Crystal record: BaCuGa2 (R-3m)

BaCuGa2 was modelled from BaIrGa2 (R-3m) by replacing Ir by Cu.

Method
r2SCAN: meta-GGA DFT (our DFT code), gave the structure
PBEsol: plane-wave DFT (our DFT code), relaxed for itself

Computing times, on virtual CPUs of a shared AMD EPYC server
Method | k-points | One run
r2SCAN (our DFT code) | 10×10×10 | 38 s on 1 CPU
PBEsol (our DFT code) | 10×10×10 | 27 s on 1 CPU
revTPSS (VASP) | 10×10×10 | not given
HSE06 (our DFT code) | 8×8×8 | 54 s on 4 CPUs
HSE12s (our DFT code) | 8×8×8 | 51 s on 4 CPUs
One run is the wall time to compute the 4-atom cell from scratch, at fixed geometry with those k-points, plus any analysis of its bands, orbitals and charges, which differs between methods.

The plasma energy is the unscreened one, from the bands' slopes on the Fermi surface, which was sampled on a fine grid of its own, and not on the k-mesh. It is not the plasmon's energy, which is shifted by transitions between bands. Among metals that have been measured, Drude fits to optical data mostly come within 10% of such values for simple and noble metals. They are up to about 40% lower for transition metals and their compounds, and lower still for strongly correlated ones. The mean over directions is a root mean square, and can be far from the value in any one direction: here the values in the basal plane and along c differ by a factor of up to 1.6. The resistivity is only the part that phonons cause in a perfect, ordered crystal, by the Boltzmann equation with harmonic phonons and no thermal expansion. In tests, half of 74 compounds measured 1.1 to 2 times r2SCAN's value, or 1.2 to 2.1 times PBEsol's, in part from their defects. A quarter measured more, carbides often several times as much, and a few about a third less than was computed. The mean over directions is the inverse of the mean conductivity, and is near a polycrystal's value.

Properties
Property | r2SCAN | PBEsol
Formation energy (eV/atom) | −0.361 | −0.326
Volume per atom (Å³) | 23.79 | 22.98
Resistivity from phonons at 300 K (mean over directions), in μΩ cm | 31.9 | 34.0
Drude plasma energy (mean over directions), in eV | 4.91 | 5.08

It has no band gap in r2SCAN. It has none in HSE06 or HSE12s either.

Stability
At 0 K, r2SCAN finds no imaginary vibration in a supercell of 256 atoms.

Structure
The crystal is trigonal (R-3m). Its primitive cell in extended XYZ format, in Å:
4
Lattice="-4.2406 0 0 2.1203 -3.6725 0 2.1203 1.2242 6.1095" pbc="T T T"
Ga 0 0 3.679
Ga 0 -2.448 2.431
Ba 0 0 0
Cu 2.12 -1.224 3.055